Crystal record: BaSrOTe (Pma2)

BaSrOTe was modelled from Ba2OTe (P4/nmm) by making a 2 + 2 superlattice of Ba and Sr (110) planes.

How was it computed?
VASP relaxed the cell in HSE06, with PBE PAW potentials (O, Sr_sv, Te_GW, Ba_sv_GW), a 520 eV cutoff, Gaussian smearing of 0.02 eV, 25% exact exchange screened at 0.2 1/Å, and energies, forces and stresses corrected to twice the k-points along each axis by r2SCAN's change. A copy was also relaxed with r2SCAN (VASP) and the machine-learned potential MACE-MPA-0+D3(BJ).

Computing times, on virtual CPUs of a shared Intel Xeon server
Method | k-points | One run
HSE06 (VASP) | 3×3×2 | 15 min on 16 CPUs
r2SCAN (VASP) | 4×4×3 | 5.3 min on 8 CPUs
SCAN (VASP) | 4×4×3 | 20 min on 2 CPUs
DSH (VASP) | 2×2×2 | 5.8 min on 16 CPUs
MACE-MPA-0+D3(BJ) | n/a | under 1 s on 1 CPU
One run is the wall time to compute the 16-atom cell from scratch, at fixed geometry with those k-points, plus any analysis of its bands, orbitals and charges, which differs between methods. One run of DSH (VASP) leaves out the run for its permittivity. Semilocal runs correct the energies, forces and stresses of HSE06 (VASP) for a coarse k-mesh, and a single run's time leaves them out.

Spin-orbit coupling is left out of the properties listed below, though the crystal holds Te. The HSE06 k-mesh is coarse, which can put its gap about 0.05 eV off.

Where are the atoms?
Orthorhombic, Pma2 (No. 28), with a = 6.953 Å, b = 9.799 Å, c = 6.975 Å
O 2c (1/4, 0.086, 0.765), 2c (3/4, 0.084, 0.235)
Te 2c (1/4, 0.687, 0.745), 2c (1/4, 0.298, 0.254)
Sr 2a (0, 0, 0.001), 2c (1/4, 0.326, 0.756)
Ba 2a (0, 0, 0.500), 2c (1/4, 0.665, 0.244)

What does the calculation predict?
Band gap (eV): HSE06 gives 2.72, r2SCAN gives 2.26
Formation energy (eV/atom): HSE06 gives −2.358, r2SCAN gives −2.501, MACE-MPA-0+D3(BJ) gives −2.302
Volume per atom (Å³): HSE06 gives 29.70, r2SCAN gives 29.87, MACE-MPA-0+D3(BJ) gives 29.37
Bulk modulus (GPa): MACE-MPA-0+D3(BJ) gives 37

In HSE06 the gap is direct in this ordered cell; the valence edge is mainly Te p and O p; the conduction edge is mainly Sr d and Ba d.

What is known of its stability?
At 0 K, MACE-MPA-0+D3(BJ) finds no imaginary vibration in a supercell of 64 atoms.